Relaxed structures: LuTaO4

Hydrostatic pressure was applied to LuTaO4. The atoms and the lattice relaxed at each pressure.

LuTaO4 (P-4m2), unstable to distortion according to a learned potential, relaxed in PBE (VASP):
{"group": "P-4m2", "cell": {"a": 3.575, "c": 5.398}, "sites": [["Lu", "1a", 0, 0, 0], ["O", "2g", 0, 0.5, 0.3274], ["O", "2g", 0, 0.5, 0.7773], ["Ta", "1c", 0.5, 0.5, 0.5]]}

LuTaO4 (P-4m2), unstable to distortion according to a learned potential, relaxed in WC (GPAW):
{"group": "P-4m2", "cell": {"a": 3.539, "c": 5.297}, "sites": [["Lu", "1a", 0, 0, 0], ["O", "2g", 0, 0.5, 0.3207], ["O", "2g", 0, 0.5, 0.7733], ["Ta", "1c", 0.5, 0.5, 0.5]]}

LuTaO4 (P-4m2), at 5 GPa, relaxed in PBE (VASP):
{"group": "P-4m2", "cell": {"a": 3.552, "c": 5.319}, "sites": [["Lu", "1a", 0, 0, 0], ["O", "2g", 0, 0.5, 0.3208], ["O", "2g", 0, 0.5, 0.7731], ["Ta", "1c", 0.5, 0.5, 0.5]]}

LuTaO4 (P-4m2), at 10 GPa, relaxed in PBE (VASP):
{"group": "P-4m2", "cell": {"a": 3.53, "c": 5.255}, "sites": [["Lu", "1a", 0, 0, 0], ["O", "2g", 0, 0.5, 0.3152], ["O", "2g", 0, 0.5, 0.7695], ["Ta", "1c", 0.5, 0.5, 0.5]]}

LuTaO4 (P-4m2), at 15 GPa, relaxed in PBE (VASP):
{"group": "P-4m2", "cell": {"a": 3.511, "c": 5.201}, "sites": [["Lu", "1a", 0, 0, 0], ["O", "2g", 0, 0.5, 0.3103], ["O", "2g", 0, 0.5, 0.7663], ["Ta", "1c", 0.5, 0.5, 0.5]]}

LuTaO4 (P-4m2), at 20 GPa, relaxed in PBE (VASP):
{"group": "P-4m2", "cell": {"a": 3.493, "c": 5.153}, "sites": [["Lu", "1a", 0, 0, 0], ["O", "2g", 0, 0.5, 0.3056], ["O", "2g", 0, 0.5, 0.7632], ["Ta", "1c", 0.5, 0.5, 0.5]]}

LuTaO4 (P-4m2), at 20 GPa, relaxed in WC (GPAW):
{"group": "P-4m2", "cell": {"a": 3.463, "c": 5.09}, "sites": [["Lu", "1a", 0, 0, 0], ["O", "2g", 0, 0.5, 0.3013], ["O", "2g", 0, 0.5, 0.7607], ["Ta", "1c", 0.5, 0.5, 0.5]]}
